Relaxed structures: TiVO4

Films of TiVO4 with (010) faces were cut to different thicknesses. Each has the bulk's composition, and bare surfaces. Indices refer to the conventional cell of the ordered crystal (Pc). On the tetragonal axes of the simpler crystal in which Ti and V aren't told apart, (010) is of the type {100}. The in-plane lattice was held at the bulk's, and all atoms relaxed.

The (010) surface of TiVO4 (Pc), 4.6 Å film, spin-polarized, relaxed in PBEsol:
12
Lattice="5.3942 -0.0001 0 -2.2986 4.9002 0 0 0 17.1284" pbc="T T F"
O 3.657 2.788 6.47
O 2.015 0.459 6.56
V 3.277 1.365 7.457
Ti -0.561 3.806 7.493
O 1.262 4.381 8.148
O -0.364 1.901 8.273
O 2.333 1.901 8.855
O -1.435 4.381 8.981
Ti 2.136 3.806 9.635
V 0.58 1.365 9.671
O 4.712 0.459 10.568
O 0.96 2.788 10.658

The (010) surface of TiVO4 (Pc), 9.1 Å film, spin-polarized, relaxed in PBEsol:
24
Lattice="5.3942 -0.0001 0 -2.2986 4.9002 0 0 0 21.687" pbc="T T F"
O 2.186 0.395 6.482
O 3.66 2.75 6.492
V 3.293 1.336 7.447
Ti -0.464 3.728 7.524
O -0.338 1.878 8.237
O 1.266 4.385 8.207
O 2.304 1.931 8.744
O -1.508 4.405 8.815
V 0.716 1.27 9.673
Ti 2.206 3.792 9.757
O 4.541 0.556 10.588
O 0.711 2.974 10.57
O 1.844 0.556 11.098
O 3.408 2.974 11.117
Ti -0.491 3.792 11.93
V 3.413 1.27 12.014
O -0.393 1.931 12.943
O 1.189 4.405 12.872
O 2.359 1.878 13.45
O -1.431 4.385 13.48
V 0.596 1.336 14.24
Ti 2.233 3.728 14.162
O 4.883 0.395 15.205
O 0.962 2.75 15.195

The (010) surface of TiVO4 (Pc), 13.7 Å film, spin-polarized, relaxed in PBEsol:
36
Lattice="5.3942 -0.0001 0 -2.2986 4.9002 0 0 0 26.2455" pbc="T T F"
O 2.193 0.377 6.485
O 3.703 2.702 6.487
V 3.304 1.305 7.448
Ti -0.439 3.702 7.537
O 1.283 4.367 8.199
O -0.32 1.857 8.257
O 2.317 1.915 8.731
O -1.494 4.391 8.805
V 0.734 1.251 9.69
Ti 2.234 3.778 9.775
O 4.57 0.531 10.594
O 0.729 2.949 10.555
O 1.891 0.537 11.066
O 3.436 2.945 11.075
V 3.441 1.329 12.021
Ti -0.42 3.785 11.979
O -0.441 1.937 12.899
O 1.139 4.445 12.857
O 2.256 1.937 13.347
O -1.558 4.445 13.388
V 0.744 1.329 14.224
Ti 2.277 3.785 14.266
O 4.588 0.537 15.18
O 0.739 2.945 15.17
O 1.873 0.531 15.651
O 3.426 2.949 15.691
Ti -0.463 3.778 16.471
V 3.431 1.25 16.556
O 1.203 4.391 17.44
O -0.38 1.915 17.514
O 2.377 1.857 17.988
O -1.414 4.367 18.047
Ti 2.258 3.702 18.709
V 0.607 1.305 18.798
O 4.89 0.377 19.76
O 1.006 2.702 19.759
